Relaxed structures: Sc2GaAl3N6

A uniaxial stress strained Sc2GaAl3N6 along [001]. Positive strain is tensile. Indices refer to the conventional cell of the ordered crystal (Cm). The atoms and the rest of the lattice relaxed, so that the only stress is the imposed one.

Sc2GaAl3N6 (Cm), -1% uniaxial strain along [001], relaxed in PBEsol (VASP):
{"group": "Cm", "cell": {"a": 11.687, "b": 3.264, "c": 7.57, "beta": 102.53}, "sites": [["Al", "2a", 0.1099, 0.5, 0.7221], ["Al", "2a", 0.2777, 0, 0.0474], ["Al", "2a", 0.3898, 0.5, 0.7792], ["Ga", "2a", 0.4472, 0.5, 0.3965], ["N", "2a", 0.0947, 0, 0.5827], ["N", "2a", 0.1551, 0, 0.1707], ["N", "2a", 0.2601, 0.5, 0.9035], ["N", "2a", 0.3266, 0.5, 0.5342], ["N", "2a", 0.4162, 0, 0.2427], ["N", "2a", 0.4767, 0, 0.8347], ["Sc", "2a", 0.0542, 0.5, 0.1048], ["Sc", "2a", 0.2319, 0, 0.4413]]}

Sc2GaAl3N6 (Cm), +1% uniaxial strain along [001], relaxed in PBEsol (VASP):
{"group": "Cm", "cell": {"a": 11.645, "b": 3.244, "c": 7.723, "beta": 103.04}, "sites": [["Al", "2a", 0.1096, 0.5, 0.7227], ["Al", "2a", 0.2779, 0, 0.0484], ["Al", "2a", 0.389, 0.5, 0.7777], ["Ga", "2a", 0.4468, 0.5, 0.3969], ["N", "2a", 0.0949, 0, 0.5834], ["N", "2a", 0.1561, 0, 0.1713], ["N", "2a", 0.2607, 0.5, 0.9037], ["N", "2a", 0.3268, 0.5, 0.5346], ["N", "2a", 0.4176, 0, 0.243], ["N", "2a", 0.4773, 0, 0.8347], ["Sc", "2a", 0.0535, 0.5, 0.1027], ["Sc", "2a", 0.2298, 0, 0.4409]]}

Sc2GaAl3N6 (Cm), +2% uniaxial strain along [001], relaxed in PBEsol (VASP):
{"group": "Cm", "cell": {"a": 11.625, "b": 3.235, "c": 7.799, "beta": 103.36}, "sites": [["Al", "2a", 0.1095, 0.5, 0.7231], ["Al", "2a", 0.278, 0, 0.0488], ["Al", "2a", 0.3887, 0.5, 0.777], ["Ga", "2a", 0.4465, 0.5, 0.3971], ["N", "2a", 0.095, 0, 0.5838], ["N", "2a", 0.1566, 0, 0.1714], ["N", "2a", 0.2611, 0.5, 0.9039], ["N", "2a", 0.3268, 0.5, 0.5346], ["N", "2a", 0.4184, 0, 0.2433], ["N", "2a", 0.4776, 0, 0.8346], ["Sc", "2a", 0.0532, 0.5, 0.1017], ["Sc", "2a", 0.2286, 0, 0.4407]]}

Sc2GaAl3N6 (Cm), +2% uniaxial strain along [001], other dimensions held, relaxed in PBEsol (VASP):
{"group": "Cm", "cell": {"a": 11.677, "b": 3.254, "c": 7.799, "beta": 103.01}, "sites": [["Al", "2a", 0.1094, 0.5, 0.7227], ["Al", "2a", 0.2779, 0, 0.0488], ["Al", "2a", 0.3888, 0.5, 0.7771], ["Ga", "2a", 0.4467, 0.5, 0.397], ["N", "2a", 0.0949, 0, 0.5834], ["N", "2a", 0.1563, 0, 0.1718], ["N", "2a", 0.2607, 0.5, 0.9038], ["N", "2a", 0.3267, 0.5, 0.5347], ["N", "2a", 0.4181, 0, 0.243], ["N", "2a", 0.4774, 0, 0.8349], ["Sc", "2a", 0.0536, 0.5, 0.102], ["Sc", "2a", 0.2295, 0, 0.4408]]}
